Relaxed structures: NaCrN2

Biaxial strain was applied to NaCrN2 in the (001) plane. Positive strain is tensile. Indices refer to the conventional cell of the ordered crystal (I-42d). The atoms and the rest of the lattice relaxed, so that the only stress is the imposed one.

NaCrN2 (I-42d), -1.6% biaxial strain in the (001) plane, spin-polarized, relaxed in PBE (VASP):
{"group": "I-42d", "cell": {"a": 5.037, "c": 8.415}, "sites": [["Cr", "4a", 0, 0, 0], ["N", "8d", 0.1342, 0.25, 0.125], ["Na", "4b", 0, 0, 0.5]]}

NaCrN2 (I-42d), -0.8% biaxial strain in the (001) plane, spin-polarized, relaxed in PBE (VASP):
{"group": "I-42d", "cell": {"a": 5.078, "c": 8.336}, "sites": [["Cr", "4a", 0, 0, 0], ["N", "8d", 0.133, 0.25, 0.125], ["Na", "4b", 0, 0, 0.5]]}

NaCrN2 (I-42d), +0.8% biaxial strain in the (001) plane, spin-polarized, relaxed in PBE (VASP):
{"group": "I-42d", "cell": {"a": 5.16, "c": 8.181}, "sites": [["Cr", "4a", 0, 0, 0], ["N", "8d", 0.1301, 0.25, 0.125], ["Na", "4b", 0, 0, 0.5]]}

NaCrN2 (I-42d), +1.6% biaxial strain in the (001) plane, spin-polarized, relaxed in PBE (VASP):
{"group": "I-42d", "cell": {"a": 5.201, "c": 8.105}, "sites": [["Cr", "4a", 0, 0, 0], ["N", "8d", 0.1285, 0.25, 0.125], ["Na", "4b", 0, 0, 0.5]]}

NaCrN2 (I-42d), +1.6% biaxial strain in the (001) plane, other dimensions held, spin-polarized, relaxed in PBE (VASP):
{"group": "I-42d", "cell": {"a": 5.201, "c": 8.258}, "sites": [["Cr", "4a", 0, 0, 0], ["N", "8d", 0.1247, 0.25, 0.125], ["Na", "4b", 0, 0, 0.5]]}
